Computed properties of Ni4InGa5 (Cm)

Ni4InGa5 was derived from Pd2In3 (P-3m1) by replacing 83.3% of the In by Ga in an ordered pattern, then replacing Pd by Ni.

Structure relaxed by PBEsol in the program VASP. Relaxed separately: the machine-learned potential PET-OMat-S.

Computing times, on virtual CPUs of a shared Intel Xeon server
Method | k-points | One run
PBEsol (VASP) | 7×7×7 | not given
r2SCAN (GPAW) | 7×7×7 | 12 min on 8 CPUs
PET-OMat-S | n/a | under 1 s on 1 CPU
One run is the wall time to compute the 10-atom cell from scratch, at fixed geometry with those k-points, plus any analysis of its bands, orbitals and charges, which differs between methods.

The properties listed below are for a state with no moment on Ni. The density of states is a broadened average over interpolated bands, and can be 20% or more from the value at the Fermi level itself.

The crystal is monoclinic (Cm). Its primitive cell in extended XYZ format, in Å:
10
Lattice="4.0476 0 0 -2.0238 2.0452 -5.7408 -2.0238 6.071 0.0204" pbc="T T T"
Ni -2.024 5.334 -2.274
Ni 0 3.228 -5.191
Ni 2.024 2.761 -3.382
Ni 0 4.896 -0.608
Ga 0 8.061 -5.682
Ga 0 4.035 -2.85
Ga -2.024 7.376 -3.673
Ga 2.024 3.275 -0.957
Ga 2.024 0.792 -1.98
In -2.024 4.881 -4.867

At 0 K, PET-OMat-S finds no imaginary vibration in a supercell of 80 atoms.

Property | PBEsol | PET-OMat-S
Formation energy (eV/atom) | −0.403 | −0.350
Volume per atom (Å³) | 14.12 | 14.75
Bulk modulus (GPa) | n/a | 115
Density of states at E_F (states/eV per atom) | 0.29 | n/a

It has no band gap in PBEsol.